Relaxed structures: Cd2ZnSe3

Films of Cd2ZnSe3 with (100) faces were cut to different thicknesses. Each has the bulk's composition, and bare surfaces. Indices refer to the conventional cell of the ordered crystal (I-4m2). On the cubic axes of the simpler crystal in which Zn and Cd aren't told apart, (100) is of the type {110}. The in-plane lattice was held at the bulk's, and all atoms relaxed.

The (100) surface of Cd2ZnSe3 (I-4m2), 4.3 Å film, relaxed in PBE (GPAW):
12
Lattice="4.2503 0 0 0 18.224 0 0 0 15.1312" pbc="T T F"
Se 0 1.549 6.267
Se 0 8.013 6.326
Se 0 13.872 6.311
Cd 2.125 2.726 7.222
Zn 2.125 8.916 7.222
Cd 2.125 15.04 7.27
Cd 0 5.928 7.861
Cd 0 11.838 7.909
Zn 0 18.028 7.909
Se 2.125 4.76 8.82
Se 2.125 17.125 8.805
Se 2.125 10.661 8.864

The (100) surface of Cd2ZnSe3 (I-4m2), 6.4 Å film, relaxed in PBE (GPAW):
18
Lattice="4.2503 0 0 0 18.224 0 0 0 17.2625" pbc="T T F"
Se 0 7.819 6.337
Se 0 13.657 6.291
Se 0 1.348 6.422
Cd 2.125 2.739 6.935
Cd 2.125 15.015 6.896
Zn 2.125 8.887 6.957
Zn 0 0.203 8.631
Se 2.125 4.762 8.631
Cd 0 6.429 8.631
Se 2.125 10.67 8.631
Cd 0 12.347 8.631
Se 2.125 17.008 8.631
Cd 2.125 2.739 10.328
Zn 2.125 8.887 10.306
Cd 2.125 15.015 10.366
Se 0 1.348 10.841
Se 0 7.819 10.926
Se 0 13.657 10.971

The (100) surface of Cd2ZnSe3 (I-4m2), 8.5 Å film, relaxed in PBE (GPAW):
24
Lattice="4.2503 0 0 0 18.224 0 0 0 19.3937" pbc="T T F"
Se 0 13.645 6.242
Se 0 7.906 6.322
Se 0 1.333 6.364
Cd 2.125 14.938 7.009
Cd 2.125 2.653 7.061
Zn 2.125 8.887 7.087
Cd 0 6.309 8.431
Zn 0 0.086 8.468
Cd 0 12.222 8.457
Se 2.125 4.697 8.685
Se 2.125 16.944 8.683
Se 2.125 10.612 8.803
Se 0 1.5 10.59
Se 0 7.832 10.711
Se 0 13.809 10.708
Cd 2.125 3.11 10.937
Zn 2.125 9.198 10.926
Cd 2.125 15.421 10.963
Cd 0 11.765 12.333
Zn 0 17.999 12.307
Cd 0 5.826 12.385
Se 2.125 10.445 13.03
Se 2.125 17.018 13.071
Se 2.125 4.533 13.151
